Relaxed structures: In2GeS

The S and Ge atoms of In2GeS were arranged in different patterns on the sites that they share. All patterns used one cell of 16 atoms with 8 of these sites, and the atoms and the lattice relaxed.

In2GeS (Fdd2), relaxed in r2SCAN (VASP):
{"group": "Fdd2", "cell": {"a": 8.498, "b": 8.498, "c": 12.317}, "sites": [["Ge", "8a", 0, 0, 0.0001], ["In", "16b", 0.0042, 0.2459, 0.125], ["S", "8a", 0, 0, 0.5]]}

In2GeS (Fdd2), relaxed in PBEsol (VASP):
{"group": "Fdd2", "cell": {"a": 8.467, "b": 8.468, "c": 12.247}, "sites": [["Ge", "8a", 0, 0, 0.25], ["In", "16b", 0.003, 0.247, 0.375], ["S", "8a", 0, 0, 0.75]]}

In2GeS (Pmm2), relaxed in r2SCAN (VASP):
{"group": "Pmm2", "cell": {"a": 4.417, "b": 4.418, "c": 5.7}, "sites": [["Ge", "1a", 0, 0, 0.9999], ["In", "1b", 0, 0.5, 0.7649], ["In", "1c", 0.5, 0, 0.2352], ["S", "1d", 0.5, 0.5, 0.5]]}

In2GeS (Pmm2), relaxed in PBEsol (VASP):
{"group": "Pmm2", "cell": {"a": 4.404, "b": 4.406, "c": 5.655}, "sites": [["Ge", "1a", 0, 0, 0.9999], ["In", "1b", 0, 0.5, 0.7634], ["In", "1c", 0.5, 0, 0.2367], ["S", "1d", 0.5, 0.5, 0.5]]}

In2GeS (Cm), relaxed in r2SCAN (VASP):
{"group": "Cm", "cell": {"a": 7.593, "b": 4.346, "c": 7.305, "beta": 110.49}, "sites": [["Ge", "2a", 0.0074, 0, 0.0205], ["In", "2a", 0.3654, 0, 0.099], ["In", "2a", 0.3801, 0.5, 0.6396], ["S", "2a", 0.497, 0, 0.4909]]}

In2GeS (Cm), relaxed in PBEsol (VASP):
{"group": "Cm", "cell": {"a": 7.555, "b": 4.334, "c": 7.263, "beta": 110.47}, "sites": [["Ge", "2a", 0.0067, 0, 0.0205], ["In", "2a", 0.366, 0, 0.1013], ["In", "2a", 0.38, 0.5, 0.6376], ["S", "2a", 0.4974, 0, 0.4906]]}

In2GeS (Pmn21), relaxed in r2SCAN (VASP):
{"group": "Pmn2_1", "cell": {"a": 4.407, "b": 8.597, "c": 5.905}, "sites": [["Ge", "2a", 0, 0.3801, 0.9835], ["In", "2a", 0, 0.1437, 0.2551], ["In", "2a", 0, 0.6251, 0.2531], ["S", "2a", 0, 0.8911, 0.0082]]}

In2GeS (Pmn21), relaxed in PBEsol (VASP):
{"group": "Pmn2_1", "cell": {"a": 4.39, "b": 8.539, "c": 5.879}, "sites": [["Ge", "2a", 0, 0.3832, 0.9828], ["In", "2a", 0, 0.1461, 0.2581], ["In", "2a", 0, 0.63, 0.2505], ["S", "2a", 0, 0.8927, 0.0087]]}
